Relaxed structures from a DFT study of interstitial Ru in Al2O3 (R-3c)

They can include metastable forms and reference structures, such as a clean host or a free molecule. Learned potentials proposed many of the starting structures, and made any amorphous part.

A periodic cell (Al32O48Ru, charge +2), relaxed in DD-RSH-CAM:
81
Lattice="-4.7595 -8.2436 0 -9.5189 0 0 -4.7595 -2.7479 -8.6638" pbc="T T T"
Al -9.533 -8.262 -8.434
Al -11.924 -4.113 -8.434
Al -7.136 -4.117 -8.434
Al -14.29 -8.243 -8.254
O -8.606 -9.614 -7.577
O -11.176 -8.355 -7.569
O -8.777 -6.753 -7.639
O -10.998 -5.522 -7.638
O -6.232 -5.493 -7.57
O -13.559 -4.238 -7.577
O -8.818 -4.212 -7.638
O -11.185 -2.64 -7.569
O -6.428 -2.636 -7.578
O -13.353 -9.617 -7.547
O -15.947 -8.368 -7.545
O -13.57 -6.745 -7.545
Al -11.927 -6.88 -6.742
Al -7.135 -6.881 -6.742
Al -9.53 -2.728 -6.743
Al -4.772 -2.749 -6.749
Al -9.531 -5.495 -6.599
Al -11.909 -9.627 -6.25
Al -16.679 -9.616 -6.25
Al -14.284 -5.49 -6.249
O -10.27 -9.759 -5.413
O -15.019 -9.729 -5.408
O -12.642 -8.136 -5.408
O -7.881 -8.112 -5.405
O -15.21 -6.872 -5.407
O -10.44 -6.933 -5.44
O -12.619 -5.622 -5.404
O -7.833 -5.567 -5.442
O -10.321 -3.993 -5.443
O -5.473 -4.008 -5.413
O -8.093 -2.759 -5.406
O -12.851 -2.727 -5.412
Al -9.521 -8.331 -4.58
Al -14.29 -8.245 -4.568
Al -11.99 -4.089 -4.581
Al -7.083 -4.07 -4.579
Ru -9.532 -5.497 -4.331
Al -11.978 -6.923 -4.078
Al -7.072 -6.904 -4.078
Al -9.541 -2.664 -4.079
Al -4.772 -2.749 -4.09
O -10.969 -8.235 -3.253
O -6.442 -5.372 -3.253
O -3.85 -4.123 -3.252
O -11.181 -2.883 -3.253
O -6.419 -2.858 -3.25
O -4.043 -1.265 -3.25
O -6.211 -8.267 -3.245
O -13.588 -6.986 -3.245
O -8.742 -6.998 -3.214
O -11.225 -5.429 -3.212
O -8.621 -4.061 -3.219
O -8.793 -1.236 -3.246
Al -4.777 -5.504 -2.409
Al -7.154 -1.368 -2.408
Al -2.382 -1.378 -2.408
Al -9.534 -5.505 -2.06
Al -9.532 -8.268 -1.915
Al -14.29 -8.245 -1.909
Al -11.926 -4.114 -1.916
Al -7.136 -4.116 -1.916
O -12.634 -8.359 -1.08
O -7.877 -8.355 -1.089
O -5.503 -6.757 -1.081
O -12.83 -5.502 -1.088
O -5.492 -4.25 -1.113
O -7.886 -2.64 -1.089
O -3.114 -2.627 -1.113
O -10.456 -1.38 -1.081
O -5.709 -1.378 -1.111
O -10.244 -6.785 -1.02
O -8.065 -5.474 -1.02
O -10.285 -4.243 -1.019
Al -4.772 -2.752 -0.406
Al -11.926 -6.878 -0.224
Al -7.139 -6.882 -0.224
Al -9.529 -2.733 -0.224

A periodic cell (Al32O48Ru, charge +1, net moment 1 μB), relaxed in DD-RSH-CAM:
81
Lattice="-4.7595 -8.2436 0 -9.5189 0 0 -4.7595 -2.7479 -8.6638" pbc="T T T"
Al -9.539 -8.263 -8.429
Al -11.913 -4.115 -8.428
Al -7.131 -4.117 -8.437
Al -14.279 -8.24 -8.278
O -13.355 -9.619 -7.553
O -8.608 -9.619 -7.57
O -15.938 -8.368 -7.556
O -11.182 -8.361 -7.577
O -8.771 -6.756 -7.641
O -13.545 -6.748 -7.551
O -10.973 -5.513 -7.619
O -6.191 -5.495 -7.611
O -13.544 -4.234 -7.575
O -8.809 -4.208 -7.633
O -11.186 -2.633 -7.575
O -6.422 -2.638 -7.578
Al -7.104 -6.871 -6.759
Al -11.906 -6.88 -6.722
Al -4.766 -2.752 -6.739
Al -9.536 -2.731 -6.733
Al -9.476 -5.498 -6.561
Al -16.676 -9.618 -6.244
Al -11.907 -9.624 -6.249
Al -14.271 -5.494 -6.25
O -7.681 -5.576 -5.554
O -10.266 -9.753 -5.413
O -15.016 -9.719 -5.41
O -12.642 -8.143 -5.4
O -7.874 -8.117 -5.417
O -10.469 -6.966 -5.449
O -15.168 -6.893 -5.418
O -12.617 -5.617 -5.396
O -5.462 -4.003 -5.421
O -10.335 -3.943 -5.44
O -8.087 -2.758 -5.416
O -12.845 -2.729 -5.404
Al -9.518 -8.31 -4.576
Al -14.282 -8.25 -4.566
Al -7.093 -4.096 -4.604
Al -11.978 -4.098 -4.547
Ru -9.531 -5.497 -4.33
Al -11.969 -6.899 -4.054
Al -7.084 -6.896 -4.111
Al -9.544 -2.684 -4.082
Al -4.78 -2.745 -4.092
O -6.217 -8.265 -3.254
O -6.444 -5.377 -3.262
O -6.42 -2.851 -3.258
O -10.975 -8.237 -3.242
O -8.728 -7.05 -3.218
O -13.6 -6.992 -3.237
O -3.893 -4.102 -3.24
O -8.593 -4.029 -3.209
O -11.188 -2.878 -3.241
O -4.046 -1.275 -3.248
O -8.797 -1.241 -3.246
O -11.379 -5.42 -3.102
Al -4.791 -5.5 -2.408
Al -7.155 -1.37 -2.41
Al -2.386 -1.376 -2.415
Al -9.587 -5.498 -2.097
Al -9.526 -8.264 -1.925
Al -14.296 -8.242 -1.919
Al -11.958 -4.124 -1.899
Al -7.156 -4.115 -1.936
O -12.64 -8.357 -1.08
O -7.876 -8.362 -1.083
O -5.518 -6.76 -1.083
O -5.517 -4.247 -1.107
O -7.88 -2.634 -1.081
O -3.123 -2.627 -1.102
O -10.454 -1.376 -1.088
O -5.707 -1.375 -1.105
O -10.253 -6.788 -1.024
O -12.871 -5.5 -1.047
O -8.089 -5.482 -1.04
O -10.29 -4.238 -1.018
Al -4.783 -2.755 -0.381
Al -11.931 -6.878 -0.221
Al -7.149 -6.88 -0.23
Al -9.523 -2.732 -0.229

A periodic cell (Al32O48Ru, net moment 2 μB), relaxed in DD-RSH-CAM:
81
Lattice="-4.7595 -8.2436 0 -9.5189 0 0 -4.7595 -2.7479 -8.6638" pbc="T T T"
Al -9.53 -8.258 -8.432
Al -11.908 -4.109 -8.431
Al -7.125 -4.126 -8.431
Al -14.279 -8.246 -8.305
O -13.356 -9.628 -7.562
O -8.606 -9.613 -7.576
O -15.936 -8.354 -7.563
O -11.185 -8.381 -7.603
O -13.546 -6.754 -7.566
O -8.781 -6.752 -7.625
O -10.986 -5.521 -7.63
O -6.182 -5.498 -7.613
O -13.541 -4.228 -7.572
O -8.806 -4.225 -7.626
O -11.187 -2.607 -7.61
O -6.413 -2.646 -7.572
Al -11.912 -6.904 -6.736
Al -7.11 -6.862 -6.743
Al -9.545 -2.73 -6.737
Al -4.758 -2.748 -6.731
Al -9.539 -5.494 -6.525
Al -16.665 -9.612 -6.246
Al -11.901 -9.63 -6.245
Al -14.271 -5.495 -6.247
O -10.523 -7.044 -5.498
O -7.639 -5.583 -5.533
O -10.386 -3.867 -5.542
O -10.255 -9.755 -5.414
O -15.01 -9.697 -5.411
O -12.659 -8.161 -5.416
O -7.866 -8.12 -5.419
O -15.154 -6.894 -5.415
O -12.618 -5.621 -5.418
O -5.456 -4.003 -5.415
O -8.078 -2.759 -5.41
O -12.839 -2.728 -5.415
Al -9.511 -8.287 -4.568
Al -14.275 -8.246 -4.566
Al -11.937 -4.106 -4.58
Al -7.095 -4.101 -4.579
Ru -9.466 -5.469 -4.331
Al -11.929 -6.897 -4.09
Al -7.097 -6.892 -4.093
Al -9.517 -2.702 -4.078
Al -4.757 -2.749 -4.097
O -6.374 -2.836 -3.25
O -6.196 -8.265 -3.25
O -10.962 -8.241 -3.244
O -8.668 -7.158 -3.153
O -13.573 -6.985 -3.248
O -11.355 -5.409 -3.154
O -6.426 -5.373 -3.249
O -3.871 -4.11 -3.25
O -11.17 -2.875 -3.25
O -4.025 -1.311 -3.246
O -8.78 -1.23 -3.248
O -8.528 -3.911 -3.11
Al -4.77 -5.5 -2.418
Al -7.136 -1.368 -2.416
Al -2.372 -1.381 -2.417
Al -9.534 -5.498 -2.138
Al -9.497 -8.271 -1.924
Al -14.277 -8.243 -1.932
Al -11.931 -4.131 -1.928
Al -7.137 -4.092 -1.921
O -7.853 -8.387 -1.055
O -12.627 -8.348 -1.089
O -5.499 -6.764 -1.089
O -12.851 -5.497 -1.059
O -5.495 -4.243 -1.101
O -3.103 -2.642 -1.099
O -10.433 -1.381 -1.091
O -5.683 -1.37 -1.098
O -10.237 -6.775 -1.039
O -8.065 -5.485 -1.036
O -10.271 -4.246 -1.032
O -7.85 -2.607 -1.049
Al -4.76 -2.752 -0.357
Al -11.916 -6.872 -0.232
Al -7.135 -6.887 -0.231
Al -9.511 -2.737 -0.233

A periodic cell (Al32O48Ru, charge -2), relaxed in DD-RSH-CAM:
81
Lattice="-4.7595 -8.2436 0 -9.5189 0 0 -4.7595 -2.7479 -8.6638" pbc="T T T"
Al -11.932 -4.124 -8.457
Al -9.562 -8.257 -8.406
Al -14.334 -8.248 -8.361
Al -7.242 -4.303 -7.968
O -9.074 -4.149 -7.764
O -15.56 -5.619 -7.687
O -13.387 -9.628 -7.573
O -8.634 -9.644 -7.604
O -11.201 -8.399 -7.575
O -13.517 -6.805 -7.579
O -8.854 -6.744 -7.643
O -11.088 -5.537 -7.611
O -13.53 -4.232 -7.592
O -11.223 -2.642 -7.574
O -15.972 -8.377 -7.532
O -6.45 -2.686 -7.534
Al -11.951 -6.924 -6.729
Al -4.734 -2.762 -6.735
Al -9.578 -2.726 -6.72
Al -7.322 -6.841 -6.496
Al -9.704 -5.513 -6.455
Al -16.656 -9.66 -6.265
Al -11.908 -9.587 -6.274
Al -14.259 -5.542 -6.318
O -7.508 -4.83 -6.262
O -7.917 -8.341 -5.458
O -10.584 -6.961 -5.457
O -10.261 -9.757 -5.41
O -15.031 -9.746 -5.399
O -12.671 -8.157 -5.423
O -15.104 -6.91 -5.384
O -12.648 -5.619 -5.401
O -10.323 -3.966 -5.424
O -5.324 -3.998 -5.411
O -12.803 -2.764 -5.398
O -8.114 -2.601 -5.389
Al -6.991 -3.896 -4.831
Ru -8.449 -5.601 -4.669
Al -14.243 -8.321 -4.564
Al -9.478 -8.21 -4.595
Al -11.924 -4.135 -4.546
Al -11.911 -6.89 -4.093
Al -4.696 -2.717 -4.076
Al -6.781 -6.806 -3.977
Al -9.549 -2.771 -4.036
O -11.032 -8.281 -3.263
O -6.413 -2.889 -3.311
O -8.786 -1.266 -3.253
O -6.167 -8.277 -3.215
O -13.532 -6.995 -3.211
O -8.981 -6.974 -3.171
O -11.23 -5.385 -3.226
O -3.827 -4.099 -3.2
O -11.206 -2.849 -3.207
O -4.037 -1.259 -3.213
O -6.264 -5.442 -3.001
O -8.753 -4.014 -2.988
Al -7.15 -1.409 -2.433
Al -9.606 -5.491 -2.296
Al -4.671 -5.497 -2.323
Al -2.385 -1.348 -2.267
Al -7.161 -4.182 -1.969
Al -14.265 -8.259 -1.896
Al -9.566 -8.23 -1.941
Al -11.908 -4.089 -1.897
O -5.741 -1.395 -1.155
O -12.63 -8.358 -1.071
O -7.911 -8.313 -1.141
O -12.833 -5.49 -1.058
O -5.506 -4.225 -1.052
O -7.858 -2.637 -1.088
O -10.396 -1.385 -1.13
O -10.309 -6.774 -1.026
O -5.471 -6.803 -1.002
O -8.1 -5.523 -1.046
O -10.306 -4.287 -1.03
O -3.107 -2.631 -1.022
Al -7.181 -6.931 -0.255
Al -9.529 -2.752 -0.306
Al -4.794 -2.733 -0.339
Al -11.93 -6.866 -0.194

A periodic cell (Al32O48Ru, charge -3, net moment 1 μB), relaxed in DD-RSH-CAM:
81
Lattice="-4.7595 -8.2436 0 -9.5189 0 0 -4.7595 -2.7479 -8.6638" pbc="T T T"
Al -14.33 -8.251 -8.353
Al -9.548 -8.254 -8.394
Al -11.917 -4.124 -8.446
Al -7.17 -4.278 -8.133
O -15.469 -5.596 -7.796
O -9.088 -4.148 -7.772
O -13.372 -9.631 -7.582
O -8.621 -9.633 -7.594
O -15.935 -8.445 -7.566
O -11.194 -8.388 -7.564
O -13.493 -6.824 -7.588
O -8.854 -6.749 -7.627
O -11.085 -5.54 -7.593
O -13.495 -4.205 -7.586
O -11.219 -2.653 -7.579
O -6.411 -2.649 -7.552
Al -11.952 -6.916 -6.716
Al -4.719 -2.753 -6.734
Al -9.573 -2.728 -6.736
Al -9.684 -5.502 -6.454
O -7.41 -4.828 -6.456
Al -14.286 -5.539 -6.373
Al -16.652 -9.614 -6.279
Al -11.905 -9.581 -6.264
Al -7.443 -6.675 -6.317
O -15.035 -9.722 -5.398
O -10.261 -9.74 -5.399
O -7.915 -8.297 -5.447
O -12.712 -8.154 -5.418
O -10.625 -6.98 -5.43
O -15.192 -6.856 -5.393
O -12.67 -5.617 -5.409
O -5.32 -3.986 -5.421
O -10.357 -3.929 -5.43
O -12.808 -2.735 -5.4
O -8.115 -2.612 -5.422
Al -7.026 -4 -4.959
Al -14.315 -8.26 -4.574
Al -9.479 -8.195 -4.575
Al -11.949 -4.128 -4.558
Ru -8.669 -5.447 -4.477
Al -11.932 -6.905 -4.093
Al -4.738 -2.735 -4.083
Al -9.536 -2.751 -4.046
Al -6.965 -6.759 -3.877
O -11.022 -8.281 -3.257
O -6.424 -2.891 -3.308
O -8.794 -1.241 -3.258
O -6.198 -8.253 -3.217
O -13.542 -6.995 -3.214
O -11.25 -5.409 -3.217
O -3.829 -4.109 -3.208
O -11.206 -2.86 -3.213
O -4.036 -1.322 -3.191
O -8.846 -7.15 -3.086
O -6.242 -5.458 -2.961
O -8.786 -3.936 -2.904
Al -7.148 -1.412 -2.442
Al -9.587 -5.539 -2.281
Al -4.659 -5.502 -2.315
Al -2.377 -1.373 -2.307
Al -7.145 -4.173 -2.01
Al -9.539 -8.301 -1.895
Al -14.258 -8.25 -1.91
Al -11.895 -4.114 -1.901
O -10.387 -1.39 -1.159
O -12.622 -8.357 -1.08
O -7.865 -8.395 -1.062
O -12.823 -5.5 -1.057
O -8.081 -5.543 -1.056
O -7.828 -2.629 -1.08
O -5.737 -1.419 -1.146
O -10.285 -6.819 -1.049
O -5.455 -6.811 -0.99
O -10.302 -4.334 -1.038
O -5.489 -4.226 -1.043
O -3.095 -2.656 -1.028
Al -9.49 -2.776 -0.37
Al -4.78 -2.747 -0.312
Al -11.904 -6.872 -0.192
Al -7.157 -6.932 -0.234

A periodic cell (Al32O48Ru, charge -4), relaxed in DD-RSH-CAM:
81
Lattice="-4.7595 -8.2436 0 -9.5189 0 0 -4.7595 -2.7479 -8.6638" pbc="T T T"
Al -9.536 -8.259 -8.395
Al -14.227 -8.23 -8.343
Al -11.912 -4.139 -8.315
Al -7.131 -4.312 -8.226
O -15.309 -5.587 -7.982
O -8.998 -4.137 -7.741
O -13.365 -9.629 -7.591
O -8.762 -6.819 -7.559
O -6.397 -2.702 -7.568
O -11.213 -2.588 -7.551
O -8.6 -9.585 -7.522
O -15.909 -8.376 -7.55
O -11.164 -8.421 -7.548
O -13.402 -6.877 -7.531
O -10.936 -5.562 -7.52
O -13.405 -4.098 -7.38
Al -7.029 -6.851 -6.788
Al -9.569 -2.736 -6.751
Al -11.855 -6.903 -6.696
Al -4.737 -2.722 -6.672
O -7.377 -5.114 -6.572
Al -14.163 -5.504 -6.487
Al -11.917 -9.547 -6.263
Al -9.424 -5.569 -6.313
Al -16.692 -9.574 -6.194
O -15.18 -6.782 -5.544
O -10.429 -3.862 -5.511
O -8.095 -2.607 -5.543
O -10.284 -9.753 -5.39
O -15.046 -9.638 -5.376
O -12.7 -8.133 -5.394
O -7.901 -8.101 -5.394
O -10.546 -7.051 -5.405
O -12.618 -5.619 -5.409
O -5.415 -3.989 -5.411
O -12.85 -2.67 -5.329
Al -7.172 -4.137 -5.148
Al -14.373 -8.098 -4.573
Al -11.951 -4.107 -4.587
Al -9.54 -8.296 -4.521
Al -11.927 -6.943 -4.091
Ru -9.006 -4.843 -4.137
Al -4.829 -2.818 -4.028
Al -9.557 -2.547 -4.029
Al -7.349 -6.661 -3.879
O -6.278 -8.175 -3.275
O -8.794 -1.093 -3.284
O -11.047 -8.339 -3.219
O -13.554 -6.944 -3.231
O -11.244 -5.463 -3.238
O -3.834 -4.149 -3.212
O -11.262 -2.85 -3.244
O -6.426 -2.873 -3.175
O -4.073 -1.405 -3.175
O -8.881 -7.32 -3.079
O -6.206 -5.556 -3.057
O -8.944 -3.383 -2.558
Al -7.355 -4.326 -2.442
Al -2.39 -1.349 -2.372
Al -4.694 -5.495 -2.289
Al -7.189 -1.445 -2.317
Al -9.579 -5.812 -2.221
Al -14.264 -8.203 -1.951
Al -9.544 -8.426 -1.85
Al -11.917 -4.179 -1.943
O -10.412 -1.362 -1.265
O -7.853 -8.437 -1.056
O -12.65 -8.308 -1.06
O -12.793 -5.55 -1.052
O -10.348 -4.508 -1.057
O -5.722 -1.437 -1.054
O -10.279 -6.942 -1.008
O -5.457 -6.827 -0.978
O -8.085 -5.601 -1.042
O -5.391 -4.295 -1.006
O -3.081 -2.704 -1.008
Al -9.522 -2.882 -0.854
O -7.813 -2.488 -0.871
Al -7.137 -6.964 -0.227
Al -11.907 -6.909 -0.188
Al -4.805 -2.79 -0.242

A periodic cell (Al32O48Ru, charge +6, net moment 4 μB), relaxed in DD-RSH-CAM:
81
Lattice="-4.7595 -8.2436 0 -9.5189 0 0 -4.7595 -2.7479 -8.6638" pbc="T T T"
Al -9.52 -8.274 -8.438
Al -7.157 -4.079 -8.434
Al -11.915 -4.021 -8.377
Al -14.292 -8.254 -8.172
O -8.76 -6.75 -7.689
O -11.062 -5.532 -7.724
O -8.846 -4.167 -7.683
O -8.582 -9.612 -7.582
O -13.554 -4.25 -7.579
O -6.427 -2.622 -7.573
O -13.315 -9.589 -7.527
O -15.943 -8.386 -7.524
O -11.145 -8.327 -7.549
O -13.607 -6.73 -7.532
O -6.281 -5.466 -7.526
O -11.152 -2.637 -7.522
Al -11.97 -6.878 -6.807
Al -7.136 -6.909 -6.789
Al -9.562 -5.482 -6.768
Al -9.479 -2.683 -6.777
Al -4.762 -2.741 -6.775
Al -11.881 -9.616 -6.261
Al -16.662 -9.614 -6.245
Al -14.271 -5.484 -6.214
O -14.991 -9.758 -5.391
O -10.267 -9.772 -5.407
O -12.597 -8.117 -5.407
O -7.863 -8.07 -5.382
O -15.224 -6.858 -5.407
O -10.274 -6.818 -5.447
O -12.572 -5.634 -5.386
O -7.983 -5.477 -5.447
O -10.294 -4.18 -5.434
O -5.43 -3.999 -5.411
O -8.109 -2.769 -5.384
O -12.842 -2.704 -5.412
Al -9.484 -8.401 -4.611
Al -14.27 -8.24 -4.58
Al -12.033 -4.053 -4.599
Al -7.012 -4.015 -4.642
Ru -9.5 -5.504 -4.341
Al -6.977 -6.955 -4.059
Al -12.015 -6.943 -4.084
Al -4.746 -2.752 -4.083
Al -9.532 -2.593 -4.049
O -10.898 -8.179 -3.304
O -6.433 -5.376 -3.309
O -3.8 -4.147 -3.255
O -11.161 -2.921 -3.275
O -6.164 -8.303 -3.244
O -13.572 -7.015 -3.246
O -8.724 -6.819 -3.241
O -11.037 -5.504 -3.238
O -8.741 -4.17 -3.228
O -6.452 -2.88 -3.241
O -8.729 -1.275 -3.176
O -4.031 -1.225 -3.246
Al -7.051 -1.274 -2.493
Al -4.722 -5.536 -2.407
Al -2.361 -1.38 -2.407
Al -7.051 -4.242 -1.977
Al -14.272 -8.268 -1.868
Al -9.514 -8.284 -1.854
Al -9.537 -5.491 -1.918
Al -11.936 -4.072 -1.872
O -5.466 -4.271 -1.156
O -5.743 -1.397 -1.152
O -12.598 -8.399 -1.075
O -7.86 -8.322 -1.111
O -5.479 -6.756 -1.088
O -12.79 -5.512 -1.123
O -7.977 -2.805 -1.071
O -3.118 -2.592 -1.137
O -10.455 -1.397 -1.068
O -10.223 -6.815 -0.984
O -8.026 -5.462 -1.009
O -10.328 -4.239 -0.971
Al -4.776 -2.762 -0.514
Al -11.921 -6.865 -0.222
Al -7.106 -6.874 -0.223
Al -9.66 -2.739 -0.125

A periodic cell (Al32O48Ru), relaxed in DD-RSH-CAM:
81
Lattice="-4.7595 -8.2436 0 -9.5189 0 0 -4.7595 -2.7479 -8.6638" pbc="T T T"
Al -9.534 -8.286 -8.458
Al -11.917 -4.104 -8.411
Al -7.148 -4.144 -8.413
Al -14.292 -8.279 -8.321
O -13.371 -9.667 -7.563
O -8.606 -9.627 -7.594
O -15.939 -8.384 -7.561
O -11.206 -8.42 -7.641
O -13.578 -6.77 -7.578
O -8.764 -6.817 -7.647
O -11.033 -5.562 -7.647
O -6.198 -5.498 -7.59
O -8.828 -4.292 -7.601
O -13.553 -4.232 -7.558
O -6.426 -2.668 -7.575
O -11.176 -2.634 -7.587
Al -11.977 -6.966 -6.775
Al -7.106 -6.881 -6.745
Al -9.527 -2.783 -6.703
Al -4.761 -2.751 -6.736
Al -9.661 -5.731 -6.541
Al -16.647 -9.621 -6.246
Al -11.908 -9.643 -6.249
Al -14.271 -5.496 -6.25
O -10.617 -7.178 -5.589
O -7.587 -5.609 -5.465
O -10.339 -3.863 -5.451
O -10.25 -9.775 -5.421
O -15.015 -9.712 -5.394
O -12.71 -8.19 -5.44
O -7.861 -8.125 -5.436
O -15.142 -6.904 -5.419
O -12.614 -5.622 -5.427
O -5.437 -4.006 -5.402
O -8.055 -2.752 -5.383
O -12.831 -2.725 -5.413
Al -14.283 -8.269 -4.567
Al -9.52 -8.267 -4.624
Al -11.937 -4.091 -4.586
Al -7.062 -4.097 -4.589
Ru -9.31 -5.306 -4.441
Al -11.918 -6.904 -4.151
Al -7.055 -6.865 -4.108
Al -4.752 -2.73 -4.092
Al -9.497 -2.725 -3.998
O -10.958 -8.221 -3.258
O -13.545 -6.966 -3.259
O -8.71 -6.997 -3.272
O -11.166 -5.366 -3.293
O -3.836 -4.111 -3.25
O -4.027 -1.249 -3.26
O -6.197 -8.24 -3.243
O -6.423 -5.347 -3.225
O -11.189 -2.849 -3.222
O -6.397 -2.84 -3.242
O -8.775 -1.216 -3.228
O -8.669 -3.833 -2.78
Al -4.76 -5.493 -2.425
Al -7.128 -1.351 -2.393
Al -2.375 -1.356 -2.407
Al -9.507 -5.4 -2.153
Al -9.513 -8.227 -1.959
Al -14.266 -8.238 -1.927
Al -11.919 -4.103 -1.928
Al -7.14 -4.074 -1.867
O -7.872 -8.361 -1.092
O -12.62 -8.331 -1.085
O -10.239 -6.752 -1.077
O -5.491 -6.764 -1.098
O -12.822 -5.505 -1.11
O -5.477 -4.234 -1.097
O -3.113 -2.624 -1.098
O -10.441 -1.373 -1.081
O -5.672 -1.347 -1.109
O -8.063 -5.499 -1.011
O -10.334 -4.254 -0.973
O -7.821 -2.563 -0.987
Al -4.761 -2.724 -0.349
Al -11.906 -6.87 -0.238
Al -7.142 -6.901 -0.234
Al -9.518 -2.739 -0.237

A periodic cell (Al32O48Ru, charge +6, net moment 4 μB), relaxed in HSE06:
81
Lattice="-4.7595 -8.2436 0 -9.5189 0 0 -4.7595 -2.7479 -8.6638" pbc="T T T"
Al -9.52 -8.275 -8.439
Al -7.151 -4.083 -8.435
Al -11.917 -4.035 -8.387
Al -14.293 -8.255 -8.183
O -8.754 -6.755 -7.69
O -11.062 -5.539 -7.725
O -8.84 -4.164 -7.684
O -8.589 -9.611 -7.579
O -13.55 -4.246 -7.577
O -6.425 -2.629 -7.57
O -13.318 -9.593 -7.532
O -15.945 -8.384 -7.528
O -11.142 -8.331 -7.55
O -13.596 -6.731 -7.54
O -6.276 -5.463 -7.528
O -11.157 -2.644 -7.523
Al -11.961 -6.884 -6.804
Al -7.133 -6.903 -6.789
Al -9.559 -5.484 -6.759
Al -9.485 -2.688 -6.776
Al -4.762 -2.742 -6.772
Al -11.884 -9.623 -6.26
Al -16.666 -9.611 -6.245
Al -14.267 -5.482 -6.219
O -10.284 -6.832 -5.458
O -7.966 -5.482 -5.456
O -14.996 -9.755 -5.394
O -10.273 -9.774 -5.406
O -12.599 -8.124 -5.408
O -7.866 -8.067 -5.384
O -15.218 -6.854 -5.41
O -12.568 -5.633 -5.39
O -10.299 -4.166 -5.445
O -5.427 -4.003 -5.409
O -8.111 -2.775 -5.384
O -12.841 -2.7 -5.409
Al -9.487 -8.399 -4.611
Al -14.272 -8.239 -4.586
Al -12.031 -4.054 -4.601
Al -7.012 -4.019 -4.637
Ru -9.5 -5.506 -4.339
Al -6.98 -6.953 -4.058
Al -12.015 -6.94 -4.083
Al -4.747 -2.751 -4.078
Al -9.532 -2.599 -4.05
O -10.897 -8.172 -3.301
O -6.441 -5.373 -3.303
O -3.806 -4.148 -3.253
O -11.158 -2.926 -3.273
O -6.166 -8.307 -3.248
O -13.578 -7.011 -3.249
O -8.719 -6.835 -3.229
O -11.055 -5.5 -3.229
O -8.735 -4.157 -3.219
O -6.449 -2.872 -3.238
O -8.728 -1.278 -3.172
O -4.028 -1.23 -3.244
Al -7.051 -1.276 -2.486
Al -4.735 -5.533 -2.408
Al -2.359 -1.383 -2.409
Al -7.063 -4.216 -1.965
Al -14.275 -8.263 -1.871
Al -9.509 -8.281 -1.855
Al -9.539 -5.489 -1.928
Al -11.937 -4.08 -1.872
O -12.603 -8.393 -1.08
O -7.855 -8.32 -1.112
O -5.485 -6.758 -1.09
O -12.793 -5.52 -1.125
O -5.469 -4.268 -1.149
O -7.971 -2.784 -1.066
O -3.113 -2.596 -1.134
O -10.45 -1.395 -1.075
O -5.738 -1.393 -1.146
O -10.225 -6.819 -0.982
O -8.024 -5.456 -1.004
O -10.33 -4.236 -0.97
Al -4.772 -2.76 -0.503
Al -11.924 -6.87 -0.22
Al -7.107 -6.875 -0.222
Al -9.644 -2.734 -0.138

A periodic cell (Al32O48Ru, charge -1, net moment 1 μB), relaxed in HSE06:
81
Lattice="-4.7595 -8.2436 0 -9.5189 0 0 -4.7595 -2.7479 -8.6638" pbc="T T T"
Al -14.306 -8.243 -8.361
Al -9.56 -8.242 -8.394
Al -11.924 -4.114 -8.446
Al -7.177 -4.179 -8.33
O -8.991 -4.11 -7.782
O -6.096 -5.562 -7.693
O -13.371 -9.61 -7.564
O -8.626 -9.614 -7.574
O -11.192 -8.385 -7.568
O -13.52 -6.777 -7.575
O -8.835 -6.74 -7.623
O -11.045 -5.511 -7.612
O -13.534 -4.224 -7.586
O -11.227 -2.62 -7.57
O -15.955 -8.342 -7.536
O -6.439 -2.674 -7.535
Al -11.912 -6.897 -6.719
Al -7.177 -6.826 -6.716
Al -4.749 -2.752 -6.732
Al -9.572 -2.696 -6.742
Al -9.604 -5.396 -6.488
Al -11.904 -9.604 -6.254
Al -14.249 -5.515 -6.311
Al -16.682 -9.604 -6.239
O -7.666 -5.104 -6.18
O -7.902 -8.165 -5.451
O -10.331 -3.947 -5.459
O -10.26 -9.757 -5.402
O -15.033 -9.716 -5.407
O -12.668 -8.154 -5.419
O -10.543 -6.964 -5.434
O -15.158 -6.867 -5.401
O -12.636 -5.614 -5.405
O -5.385 -4.021 -5.425
O -12.822 -2.737 -5.397
O -8.109 -2.678 -5.404
Al -7.047 -4.038 -4.79
Al -14.247 -8.297 -4.562
Al -11.926 -4.127 -4.56
Al -9.502 -8.25 -4.544
Ru -8.604 -5.685 -4.513
Al -11.903 -6.898 -4.087
Al -9.539 -2.772 -4.07
Al -4.743 -2.748 -4.08
Al -6.808 -6.81 -3.96
O -6.434 -2.901 -3.304
O -11.041 -8.296 -3.25
O -6.181 -8.284 -3.214
O -13.544 -7 -3.221
O -11.233 -5.394 -3.207
O -3.828 -4.105 -3.216
O -11.192 -2.854 -3.229
O -8.805 -1.273 -3.245
O -4.04 -1.284 -3.225
O -8.961 -7.066 -3.045
O -6.238 -5.406 -3.048
O -8.734 -4.03 -3.022
Al -7.166 -1.421 -2.432
Al -2.396 -1.37 -2.361
Al -9.611 -5.514 -2.261
Al -4.659 -5.499 -2.325
Al -7.147 -4.175 -1.965
Al -14.274 -8.261 -1.892
Al -9.575 -8.263 -1.87
Al -11.901 -4.104 -1.913
O -12.642 -8.36 -1.066
O -7.87 -8.375 -1.072
O -7.865 -2.644 -1.086
O -3.118 -2.643 -1.066
O -10.443 -1.387 -1.086
O -5.742 -1.408 -1.137
O -10.305 -6.783 -0.984
O -5.473 -6.802 -1.01
O -12.823 -5.489 -1.05
O -8.086 -5.519 -1.044
O -10.298 -4.275 -1.026
O -5.501 -4.235 -1.046
Al -9.509 -2.763 -0.281
Al -4.795 -2.746 -0.326
Al -11.94 -6.871 -0.191
Al -7.16 -6.899 -0.234
